Relaxed structures: GeSi3

In GeSi3, one Si atom in 24 (site 3 of 6) was replaced by B, Al or Sn. All runs used one cell of 32 atoms, in which the atoms and the lattice relaxed.

GeSi3 (P3m1), relaxed in r2SCAN (VASP):
{"group": "P3m1", "cell": {"a": 3.868, "c": 12.776}, "sites": [["Ge", "1b", "1/3", "2/3", 0.78], ["Ge", "1c", "2/3", "1/3", 0.0331], ["Si", "1b", "1/3", "2/3", 0.2829], ["Si", "1b", "1/3", "2/3", 0.4686], ["Si", "1b", "1/3", "2/3", 0.9685], ["Si", "1c", "2/3", "1/3", 0.222], ["Si", "1c", "2/3", "1/3", 0.5299], ["Si", "1c", "2/3", "1/3", 0.715]]}

B substituting for Si (site 3 of 6) in GeSi3 (P3m1), 1 in 24, relaxed in r2SCAN (VASP):
{"group": "P3m1", "cell": {"a": 7.652, "c": 12.692}, "sites": [["B", "1a", 0, 0, 0.5296], ["Ge", "1a", 0, 0, 0.0339], ["Ge", "1b", "1/3", "2/3", 0.7808], ["Ge", "3d", 0.3258, 0.1629, 0.7763], ["Ge", "3d", 0.501, 0.002, 0.0344], ["Si", "1a", 0, 0, 0.2217], ["Si", "1a", 0, 0, 0.693], ["Si", "1b", "1/3", "2/3", 0.2842], ["Si", "1b", "1/3", "2/3", 0.4702], ["Si", "1b", "1/3", "2/3", 0.9692], ["Si", "3d", 0.3022, 0.1511, 0.4756], ["Si", "3d", 0.33, 0.165, 0.2886], ["Si", "3d", 0.3316, 0.1658, 0.9652], ["Si", "3d", 0.5002, 0.0004, 0.713], ["Si", "3d", 0.5012, 0.0024, 0.2245], ["Si", "3d", 0.5018, 0.0035, 0.5281]]}

B substituting for Si (site 3 of 6) in GeSi3 (P3m1), 1 in 24, relaxed in PBEsol (GPAW):
{"group": "P3m1", "cell": {"a": 7.658, "c": 12.695}, "sites": [["B", "1a", 0, 0, 0.5291], ["Ge", "1a", 0, 0, 0.0342], ["Ge", "1b", "1/3", "2/3", 0.7807], ["Ge", "3d", 0.3251, 0.1626, 0.7758], ["Ge", "3d", 0.5011, 0.0023, 0.0349], ["Si", "1a", 0, 0, 0.2222], ["Si", "1a", 0, 0, 0.6916], ["Si", "1b", "1/3", "2/3", 0.2844], ["Si", "1b", "1/3", "2/3", 0.4705], ["Si", "1b", "1/3", "2/3", 0.9694], ["Si", "3d", 0.3006, 0.1503, 0.4761], ["Si", "3d", 0.3299, 0.1649, 0.2893], ["Si", "3d", 0.3315, 0.1658, 0.965], ["Si", "3d", 0.5002, 0.0004, 0.7122], ["Si", "3d", 0.5013, 0.0027, 0.2253], ["Si", "3d", 0.5021, 0.0043, 0.5273]]}

Al substituting for Si (site 3 of 6) in GeSi3 (P3m1), 1 in 24, relaxed in r2SCAN (VASP):
{"group": "P3m1", "cell": {"a": 7.744, "c": 12.847}, "sites": [["Al", "1a", 0, 0, 0.531], ["Ge", "1a", 0, 0, 0.0342], ["Ge", "1b", "1/3", "2/3", 0.7784], ["Ge", "3d", 0.0016, 0.5008, 0.0339], ["Ge", "3d", 0.3335, 0.1667, 0.7825], ["Si", "1a", 0, 0, 0.2225], ["Si", "1a", 0, 0, 0.7189], ["Si", "1b", "1/3", "2/3", 0.2842], ["Si", "1b", "1/3", "2/3", 0.4694], ["Si", "1b", "1/3", "2/3", 0.9662], ["Si", "3d", 0.0011, 0.5005, 0.2213], ["Si", "3d", 0.3348, 0.1674, 0.9692], ["Si", "3d", 0.3357, 0.1678, 0.2826], ["Si", "3d", 0.3391, 0.1696, 0.4658], ["Si", "3d", 0.5008, 0.0017, 0.714], ["Si", "3d", 0.5014, 0.0028, 0.5291]]}

Al substituting for Si (site 3 of 6) in GeSi3 (P3m1), 1 in 24, relaxed in PBEsol (GPAW):
{"group": "P3m1", "cell": {"a": 7.755, "c": 12.847}, "sites": [["Al", "1a", 0, 0, 0.5305], ["Ge", "1a", 0, 0, 0.0344], ["Ge", "1b", "1/3", "2/3", 0.7777], ["Ge", "3d", 0.0018, 0.5009, 0.0342], ["Ge", "3d", 0.3336, 0.1668, 0.7822], ["Si", "1a", 0, 0, 0.2232], ["Si", "1a", 0, 0, 0.7185], ["Si", "1b", "1/3", "2/3", 0.2847], ["Si", "1b", "1/3", "2/3", 0.4699], ["Si", "1b", "1/3", "2/3", 0.9659], ["Si", "3d", 0.0012, 0.5006, 0.222], ["Si", "3d", 0.3349, 0.1675, 0.9694], ["Si", "3d", 0.3356, 0.1678, 0.2826], ["Si", "3d", 0.3388, 0.1694, 0.4661], ["Si", "3d", 0.5009, 0.0019, 0.7134], ["Si", "3d", 0.5015, 0.003, 0.5285]]}

Sn substituting for Si (site 3 of 6) in GeSi3 (P3m1), 1 in 24, relaxed in r2SCAN (VASP):
{"group": "P3m1", "cell": {"a": 7.785, "c": 12.857}, "sites": [["Ge", "1a", 0, 0, 0.0331], ["Ge", "1b", "1/3", "2/3", 0.7784], ["Ge", "3d", 0.0018, 0.5009, 0.0331], ["Ge", "3d", 0.3369, 0.1684, 0.7832], ["Si", "1a", 0, 0, 0.2224], ["Si", "1a", 0, 0, 0.7291], ["Si", "1b", "1/3", "2/3", 0.2831], ["Si", "1b", "1/3", "2/3", 0.4685], ["Si", "1b", "1/3", "2/3", 0.9668], ["Si", "3d", 0.0015, 0.5007, 0.2206], ["Si", "3d", 0.3352, 0.1676, 0.9705], ["Si", "3d", 0.3357, 0.1679, 0.2801], ["Si", "3d", 0.3508, 0.1754, 0.4639], ["Si", "3d", 0.5005, 0.0009, 0.7148], ["Si", "3d", 0.5006, 0.0013, 0.5294], ["Sn", "1a", 0, 0, 0.5317]]}

Sn substituting for Si (site 3 of 6) in GeSi3 (P3m1), 1 in 24, relaxed in PBEsol (GPAW):
{"group": "P3m1", "cell": {"a": 7.794, "c": 12.855}, "sites": [["Ge", "1a", 0, 0, 0.0331], ["Ge", "1b", "1/3", "2/3", 0.778], ["Ge", "3d", 0.002, 0.501, 0.0333], ["Ge", "3d", 0.3372, 0.1686, 0.783], ["Si", "1a", 0, 0, 0.2228], ["Si", "1a", 0, 0, 0.7289], ["Si", "1b", "1/3", "2/3", 0.2835], ["Si", "1b", "1/3", "2/3", 0.4688], ["Si", "1b", "1/3", "2/3", 0.9666], ["Si", "3d", 0.0017, 0.5008, 0.2212], ["Si", "3d", 0.3353, 0.1677, 0.9706], ["Si", "3d", 0.3356, 0.1678, 0.2801], ["Si", "3d", 0.3507, 0.1753, 0.4639], ["Si", "3d", 0.5004, 0.0009, 0.7143], ["Si", "3d", 0.5006, 0.0012, 0.5291], ["Sn", "1a", 0, 0, 0.5315]]}
